Computed properties of Co5Ni (P4/mmm)

Co5Ni was modelled from Rh5Pt (P4/mmm) by replacing Pt by Ni, then replacing Rh by Co.

Method
We optimised the atoms and lattice with plane-wave PBEsol in our DFT code, keeping the symmetry. For comparison we relaxed it with the hybrid HSE06 (our DFT code), the machine-learned potential SevenNet-0 and r2SCAN (our DFT code).

Computing times, on virtual CPUs of a shared AMD EPYC server
Method | k-points | One run
PBEsol (our DFT code) | 13×13×3 | 39 s on 1 CPU
r2SCAN (our DFT code) | 13×13×3 | 32 s on 1 CPU
HSE06 (our DFT code) | 11×11×3 | 53 s on 8 CPUs
SevenNet-0 | n/a | under 1 s on 1 CPU
PBEsol+DMFT (w2dynamics) | 20×20×4 | not given
One run is the wall time to compute the 6-atom cell from scratch, at fixed geometry with those k-points, plus any analysis of its bands, orbitals and charges, which differs between methods. DMFT's k-points and times are for primitive cells, which can have fewer atoms, and one run covers its bands and all the iterations of its loop.

HSE06 tends to make a metal's bands too wide and its moments too large, so a GGA is often nearer to measurement. The density of states is a broadened average over interpolated bands, and can be 20% or more from the value at the Fermi level itself. Bulk Co5Ni was computed with parallel spins. At its relaxed geometry under PBEsol, the lower of two antiparallel starts ends about 25 meV per magnetic atom higher, and no other order was tried. A review of the runs doubts the density of states, spin moment per atom and formation energy from HSE06 (our DFT code), as the run may have ended in a false, metastable or unconverged electronic or spin state.

Structure
The crystal is tetragonal (P4/mmm). Its primitive cell in POSCAR format:
Co5Ni
1.0
0 1.7311 -1.7311
0 1.7311 1.7311
10.4154 0 0
Co Ni
5 1
Direct
0 0 0
0 0 0.3318
0 0 0.6682
0.5 0.5 0.1667
0.5 0.5 0.8333
0.5 0.5 0.5

Properties
Property | PBEsol | HSE06 | SevenNet-0 | r2SCAN
Formation energy (eV/atom) | 0.011 | −0.150 | 0.006 | −0.019
Spin moment per atom (μB) | 1.45 | 1.74 | n/a | 1.66
Volume per atom (Å³) | 10.40 | 11.31 | 10.84 | 10.77
Bulk modulus (GPa) | 245 | n/a | 148 | 210
Density of states at E_F (states/eV per atom) | 1.08 | 0.39 | n/a | 0.76
Shear modulus (GPa) | 121 | n/a | 64 | 106

It has no band gap in PBEsol, and the states at the Fermi level are mainly Co d. It has none in HSE06 either. Local-orbital PBEsol in the program CP2K has no result, as it didn't converge within the allowed steps. Dynamical mean-field theory (PBEsol+DMFT in w2dynamics; U = 7.3 eV and J = 0.88 eV on Co d; U = 8.5 eV and J = 0.93 eV on Ni d) describes the paramagnet at 600 K. Such results depend on U and J. The paramagnet is a Fermi liquid. It has a mass enhancement of 2.2 and unscreened d moments of up to 0.8 μB.

Stability
At 0 K, PBEsol finds no imaginary vibration at the zone centre, though HSE06 finds it unstable against strain.